Crystal record: YGaIn4N6 (P-3m1)

YGaIn4N6 was built from YSc2N3 (P-3m1; itself made from ScN by substitution) by replacing Sc by In, then replacing 50% of the Y by Ga in an ordered pattern. Its cell repeats the parent's along one axis only, so it is a superlattice, whose gap and energy can be far from those of a well-mixed alloy.

How was it computed?
We optimised the atoms and lattice with plane-wave PBEsol in VASP, keeping the symmetry. We then ran the hybrid HSE06@PBE (GPAW) on the result. For comparison we relaxed it with the machine-learned potential PET-OMAD-S+D3(BJ).

Computing times, on virtual CPUs of a shared server
Method | k-points | One run
PBEsol (VASP) | 9×9×2 | not given
HSE06@PBE (GPAW) | 5×5×1 | 1.7 min on 4 CPUs
PET-OMAD-S+D3(BJ) | n/a | under 1 s on 1 CPU
One run is the wall time to compute the 12-atom cell from scratch, at fixed geometry with those k-points, plus any analysis of its bands, orbitals and charges, which differs between methods.

A machine-learned potential finds that this structure, once disturbed, distorts and gains at least 74 meV per atom.

What does the calculation predict?
Band gap (eV): PBEsol gives 0.60, HSE06@PBE gives 1.52
Formation energy (eV/atom): PBEsol gives −0.212, PET-OMAD-S+D3(BJ) gives −0.316
Volume per atom (Å³): PBEsol gives 12.35, PET-OMAD-S+D3(BJ) gives 12.07
Bulk modulus (GPa): PET-OMAD-S+D3(BJ) gives 182

In PBEsol the gap is indirect; the valence edge is mainly N p; the conduction edge is mainly N s and In s.

What is known of its stability?
At 0 K, PET-OMAD-S+D3(BJ) finds no imaginary vibration in a supercell of 48 atoms.

Where are the atoms?
data_YGaIn4N6
_symmetry_space_group_name_H-M 'P-3m1'
_symmetry_Int_Tables_number 164
_cell_length_a 3.284
_cell_length_b 3.284
_cell_length_c 15.864
_cell_angle_alpha 90
_cell_angle_beta 90
_cell_angle_gamma 120
loop_
_atom_site_label
_atom_site_fract_x
_atom_site_fract_y
_atom_site_fract_z
N1 0 0 0.2439
N2 0.6667 0.3333 0.0724
N3 0.3333 0.6667 0.4133
In1 0.3333 0.6667 0.1589
In2 0.6667 0.3333 0.3286
Ga1 0 0 0
Y1 0 0 0.5